Relaxed structures: WMoGe2Si2

In WMoGe2Si2, one W atom in 4 was replaced by V, Mn or Nb. All runs used one cell of 24 atoms, in which the atoms and the lattice relaxed.

V substituting for W in WMoGe2Si2 (P4mm), 1 in 4, relaxed in PBE (GPAW):
{"group": "I4mm", "cell": {"a": 6.546, "c": 16.171}, "sites": [["Ge", "2a", 0, 0, 0.1674], ["Ge", "2a", 0, 0, 0.6658], ["Ge", "4b", 0, 0.5, 0.168], ["Ge", "8c", 0.2467, 0.2467, 0.4177], ["Mo", "8c", 0.2498, 0.2498, 0.7518], ["Si", "2a", 0, 0, 0.331], ["Si", "2a", 0, 0, 0.8315], ["Si", "4b", 0, 0.5, 0.3309], ["Si", "8c", 0.2481, 0.2481, 0.5803], ["V", "2a", 0, 0, 0.5016], ["W", "2a", 0, 0, 0.0017], ["W", "4b", 0, 0.5, 0.0019]]}

Mn substituting for W in WMoGe2Si2 (P4mm), 1 in 4, spin-polarized, relaxed in PBE (GPAW):
{"group": "I4mm", "cell": {"a": 6.537, "c": 16.117}, "sites": [["Ge", "2a", 0, 0, 0.1669], ["Ge", "2a", 0, 0, 0.6667], ["Ge", "4b", 0, 0.5, 0.1676], ["Ge", "8c", 0.2461, 0.2461, 0.4179], ["Mn", "2a", 0, 0, 0.5033], ["Mo", "8c", 0.2498, 0.2498, 0.7519], ["Si", "2a", 0, 0, 0.3291], ["Si", "2a", 0, 0, 0.8316], ["Si", "4b", 0, 0.5, 0.3312], ["Si", "8c", 0.2472, 0.2472, 0.5801], ["W", "2a", 0, 0, 0.0017], ["W", "4b", 0, 0.5, 0.0018]]}

Nb substituting for W in WMoGe2Si2 (P4mm), 1 in 4, relaxed in PBE (GPAW):
{"group": "I4mm", "cell": {"a": 6.576, "c": 16.249}, "sites": [["Ge", "2a", 0, 0, 0.1684], ["Ge", "2a", 0, 0, 0.6675], ["Ge", "4b", 0, 0.5, 0.1682], ["Ge", "8c", 0.2494, 0.2494, 0.9168], ["Mo", "8c", 0.2499, 0.2499, 0.7518], ["Nb", "2a", 0, 0, 0.5013], ["Si", "2a", 0, 0, 0.3305], ["Si", "2a", 0, 0, 0.8303], ["Si", "4b", 0, 0.5, 0.3304], ["Si", "8c", 0.2482, 0.2482, 0.0812], ["W", "2a", 0, 0, 0.0019], ["W", "4b", 0, 0.5, 0.002]]}
